Computed properties of NiSiGe (P4/nmm)

This crystal was derived from NiSi2 (Fm-3m) by making a 1 + 1 superlattice of Si and Ge (001) planes.

How was it computed?
The geometry is from r2SCAN (our DFT code, 500 eV cutoff) under symmetry constraints. Single-point runs followed with RPA@r2SCAN (VASP). Values from the hybrid HSE06 (our DFT code) and PBEsol (our DFT code) follow a separate relaxation.

Computing times, on virtual CPUs of a shared AMD EPYC server
Method | k-points | One run
r2SCAN (our DFT code) | 9×9×7 | 77 s on 1 CPU
r2SCAN (VASP) | 9×9×7 | not given
PBEsol (our DFT code) | 9×9×7 | 52 s on 1 CPU
MVS (VASP) | 9×9×7 | not given
rSCAN (VASP) | 9×9×7 | not given
HSE06 (our DFT code) | 9×9×7 | 2.2 min on 6 CPUs
HISS (our DFT code) | 9×9×7 | 2.1 min on 6 CPUs
RPA@r2SCAN (VASP) | n/a | not given
PBEsol+DMFT (w2dynamics) | 12×12×8 | not given
One run is the wall time to compute the 6-atom cell from scratch, at fixed geometry with those k-points, plus any analysis of its bands, orbitals and charges, which differs between methods. The RPA's time for a cell covers about twenty starts of its program, on the primitive cell and several k-meshes, which count as one run. DMFT's k-points and times are for primitive cells, which can have fewer atoms, and one run covers its bands and all the iterations of its loop.

r2SCAN: This metal's shear constants change too much with the k-mesh or smearing to give. The properties listed below are for a state with no moment on Ni. The RPA's numerical error is about 5 meV per atom in a crystal with a clear gap and 15 in one without, or at times three times that, so it doesn't resolve smaller differences. Its formation energies count from magnetic elements whose own energies can be 0.1 to 0.2 eV per atom off. HSE06 tends to make a metal's bands too wide and its moments too large, so a GGA is often nearer to measurement. The density of states is a broadened average over interpolated bands, and can be 20% or more from the value at the Fermi level itself.

Where are the atoms?
The crystal is tetragonal (P4/nmm). Its primitive cell in extended XYZ format, in Å:
6
Lattice="3.901 0 0 0 3.901 0 0 0 5.5694" pbc="T T T"
Ge 1.95 0 1.392
Ge 0 1.95 1.392
Si 0 1.95 4.177
Si 1.95 0 4.177
Ni 0 0 5.463
Ni 1.95 1.95 2.891

What is known of its stability?
At 0 K, PBEsol finds no imaginary vibration at the zone centre.

What does the calculation predict?
Formation energy (eV/atom): r2SCAN gives −0.213, HSE06 gives −0.237, PBEsol gives −0.326, RPA@r2SCAN gives −0.138
Volume per atom (Å³): r2SCAN gives 14.13, HSE06 gives 14.06, PBEsol gives 14.11
Bulk modulus (GPa): r2SCAN gives 140, HSE06 gives 142, PBEsol gives 140
Density of states within 0.4 eV of E_F (states/eV per atom): r2SCAN gives 0.30, HSE06 gives 0.25, PBEsol gives 0.33

It has no band gap in r2SCAN. It has none in HSE06 or HISS either. Dynamical mean-field theory (PBEsol+DMFT in w2dynamics; U = 8.5 eV and J = 0.93 eV on Ni d) describes the paramagnet at 600 K. Such results depend on U and J. The paramagnet is a Fermi liquid. It has a mass enhancement of 1.1 and no large unscreened d moment.